Relaxed structures: ScN

Films of ScN with (001) faces were cut to different thicknesses. Each has the bulk's composition, and bare surfaces. The in-plane lattice was held at the bulk's, and all atoms relaxed.

The (001) surface of ScN (Fm-3m), 15.7 Å film, relaxed in PBEsol (Quantum ESPRESSO):
14
Lattice="3.1573 0 0 0 3.1573 0 0 0 26.418" pbc="T T F"
N 0 0 6.56
Sc 1.579 1.579 6.57
Sc 0 0 8.743
N 1.579 1.579 8.733
N 0 0 10.977
Sc 1.579 1.579 10.978
Sc 0 0 13.209
N 1.579 1.579 13.209
N 0 0 15.441
Sc 1.579 1.579 15.44
Sc 0 0 17.675
N 1.579 1.579 17.685
Sc 1.579 1.579 19.848
N 0 0 19.858

The (001) surface of ScN (Fm-3m), 20.1 Å film, relaxed in PBEsol (Quantum ESPRESSO):
18
Lattice="3.1573 0 0 0 3.1573 0 0 0 30.8906" pbc="T T F"
N 0 0 6.563
Sc 1.579 1.579 6.573
Sc 0 0 8.747
N 1.579 1.579 8.735
N 0 0 10.98
Sc 1.579 1.579 10.981
Sc 0 0 13.213
N 1.579 1.579 13.211
N 0 0 15.445
Sc 1.579 1.579 15.445
Sc 0 0 17.677
N 1.579 1.579 17.68
N 0 0 19.911
Sc 1.579 1.579 19.91
Sc 0 0 22.144
N 1.579 1.579 22.156
N 0 0 24.328
Sc 1.579 1.579 24.317
